Crystal record: Y2MoO2 (I4/mmm)

This crystal was derived from Y2BiO2 (I4/mmm) by replacing Bi by Mo.

Method
Our DFT code relaxed the cell in r2SCAN, with our DFT code's soft PAW datasets, plane waves to 500 eV, Gaussian smearing of 0.1 eV. A copy was also relaxed with the hybrid HSE06 (our DFT code), PBEsol (our DFT code) and optB88-vdW (VASP).

Computing times, on virtual CPUs of a shared AMD EPYC server
Method | k-points | One run
r2SCAN (our DFT code) | 10×10×10 | 69 s on 1 CPU
PBEsol (our DFT code) | 10×10×10 | 42 s on 1 CPU
optB88-vdW (VASP) | 10×10×10 | not given
r2SCAN+SOC (VASP) | 10×10×10 | not given
r2SCAN (our DFT code, second run) | 10×10×10 | 34 s on 1 CPU
SCAN+rVV10 (VASP) | 10×10×10 | not given
HSE06 (our DFT code) | 8×8×8 | 36 s on 8 CPUs
One run is the wall time to compute the 5-atom cell from scratch, at fixed geometry with those k-points, plus any analysis of its bands, orbitals and charges, which differs between methods.

r2SCAN tends to overstate a metal's moments. HSE06 tends to make a metal's bands too wide and its moments too large, so a GGA is often nearer to measurement. The density of states is a broadened average over interpolated bands, and can be 20% or more from the value at the Fermi level itself. Bulk Y2MoO2 was computed with parallel spins. At its relaxed geometry under PBEsol, the lower of two antiparallel starts ends about 55 meV per magnetic atom lower, so the moment, gap and stability given are not the ground state's.

Structure
The crystal is tetragonal, I4/mmm (No. 139), with a = 3.911 Å, c = 12.329 Å. Its sites are O 4d (0, 1/2, 1/4); Y 4e (0, 0, 0.3383); Mo 2a (0, 0, 0).

Properties
Property | r2SCAN | HSE06 | PBEsol | optB88-vdW
Formation energy (eV/atom) | −1.951 | −1.877 | −1.645 | n/a
Spin moment per atom (μB) | 0.80 | 0.80 | 0.76 | 0.75
Volume per atom (Å³) | 18.86 | 18.83 | 18.25 | 18.71
Bulk modulus (GPa) | n/a | 81 | 82 | n/a
Density of states at E_F (states/eV per atom) | 0.14 | 0.06 | 0.44 | 0.47
Shear modulus (GPa) | n/a | 42 | 36 | n/a
Debye temperature from elasticity (K) | n/a | 347 | 324 | n/a
Highest phonon at Γ (cm⁻¹) | 518 | 522 | 524 | n/a

It has no band gap in r2SCAN, and the states at the Fermi level are mainly Mo d and Y d. It has none in HSE06 either. The machine-learned potential MACE-MPA-0 has no result, as it relaxes the crystal to another structure.

Stability
At 0 K, r2SCAN finds no imaginary vibration at the zone centre.